Computed properties of CrFe2Te4 (C2/m)

This crystal was built from TiV2Te4 (C2/m) by replacing Ti by Zr, then replacing Zr by Cr, then replacing V by Fe.

GPAW relaxed the cell in PBEsol, with GPAW's PBE PAW data sets, plane waves to 600 eV, Gaussian smearing of 0.1 eV. A copy was also relaxed with the machine-learned potential MACE-MPA-0.

Computing times, on virtual CPUs of a shared Intel Xeon server
Method | k-points | One run
PBEsol (GPAW) | 11×7×11 | 10 min on 8 CPUs
MACE-MPA-0 | n/a | under 1 s on 1 CPU
PBEsol+DMFT (w2dynamics) | 10×10×10 | not given
One run is the wall time to compute the 7-atom cell from scratch, at fixed geometry with those k-points, plus any analysis of its bands, orbitals and charges, which differs between methods. DMFT's k-points and times are for primitive cells, which can have fewer atoms, and one run covers its bands and all the iterations of its loop.

The cell's proportions changed by 26% as it relaxed. The density of states is a broadened average over interpolated bands, and can be 20% or more from the value at the Fermi level itself. Bulk CrFe2Te4 was computed with one antiparallel order, which can lower its symmetry. At its relaxed geometry under PBEsol, the parallel order ends within 15 meV per magnetic atom, so the true order is left open.

The crystal is monoclinic (C2/m). Its primitive cell in extended XYZ format, in Å:
7
Lattice="0 3.8764 0 -3.3907 0 5.7675 6.2698 -1.9382 -0.2397" pbc="T T T"
Cr 0 0 0
Fe 2.297 0 1.264
Fe 0.582 1.938 4.264
Te -1.049 0 4.493
Te 3.928 1.938 1.035
Te 2.232 0 3.824
Te 0.647 1.938 1.704

Property | PBEsol | MACE-MPA-0
Formation energy (eV/atom) | −0.113 | −0.056
Spin moment per atom (μB) | 0.36 | n/a
Volume per atom (Å³) | 19.57 | 22.07
Bulk modulus (GPa) | n/a | 42
Density of states at E_F (states/eV per atom) | 0.57 | n/a

It has no band gap in PBEsol, and the states at the Fermi level are mainly Fe d and Cr d. Dynamical mean-field theory (PBEsol+DMFT in w2dynamics; U = 4.5 eV and J = 0.7 eV on Cr d; U = 6.6 eV and J = 0.82 eV on Fe d; a static U of 2 eV on Te p) describes the paramagnet at 600 K. Such results depend on U and J, and some true Mott insulators stay metals. The paramagnet is a bad metal, in which d electrons of Cr scatter too strongly to form quasiparticles, so it has no mass enhancement. It has unscreened d moments of up to 2.7 μB.

At 0 K, MACE-MPA-0 finds no imaginary vibration in a supercell of 56 atoms.